Relaxed structures: SrPbCl4

A uniaxial stress strained SrPbCl4 along [11-20]. Positive strain is tensile. Indices refer to the conventional cell of the ordered crystal (R-3m). On the cubic axes of the simpler crystal in which Sr and Pb aren't told apart, [11-20] is of the type <110>. The atoms and the rest of the lattice relaxed, so that the only stress is the imposed one.

SrPbCl4 (R-3m), +1.5% uniaxial strain along [11-20], relaxed in PBE:
{"group": "C2/m", "cell": {"a": 8.61, "b": 5.067, "c": 8.585, "beta": 110.0}, "sites": [["Cl", "4i", 0.1239, 0.5, 0.8756], ["Cl", "4i", 0.1244, 0, 0.3768], ["Pb", "2a", 0, 0, 0], ["Sr", "2d", 0, 0.5, 0.5]]}

SrPbCl4 (R-3m), +3% uniaxial strain along [11-20], relaxed in PBE:
{"group": "C2/m", "cell": {"a": 8.578, "b": 5.142, "c": 8.554, "beta": 110.47}, "sites": [["Cl", "4i", 0.123, 0.5, 0.8766], ["Cl", "4i", 0.1236, 0, 0.3776], ["Pb", "2a", 0, 0, 0], ["Sr", "2d", 0, 0.5, 0.5]]}

SrPbCl4 (R-3m), +4.5% uniaxial strain along [11-20], relaxed in PBE:
{"group": "C2/m", "cell": {"a": 8.548, "b": 5.217, "c": 8.527, "beta": 110.96}, "sites": [["Cl", "4i", 0.1223, 0.5, 0.8774], ["Cl", "4i", 0.1228, 0, 0.3783], ["Pb", "2a", 0, 0, 0], ["Sr", "2d", 0, 0.5, 0.5]]}

SrPbCl4 (R-3m), +4.5% uniaxial strain along [11-20], other dimensions held, relaxed in PBE:
{"group": "C2/m", "cell": {"a": 8.646, "b": 5.217, "c": 8.62, "beta": 109.53}, "sites": [["Cl", "4i", 0.1237, 0.5, 0.8763], ["Cl", "4i", 0.124, 0, 0.3768], ["Pb", "2a", 0, 0, 0], ["Sr", "2d", 0, 0.5, 0.5]]}
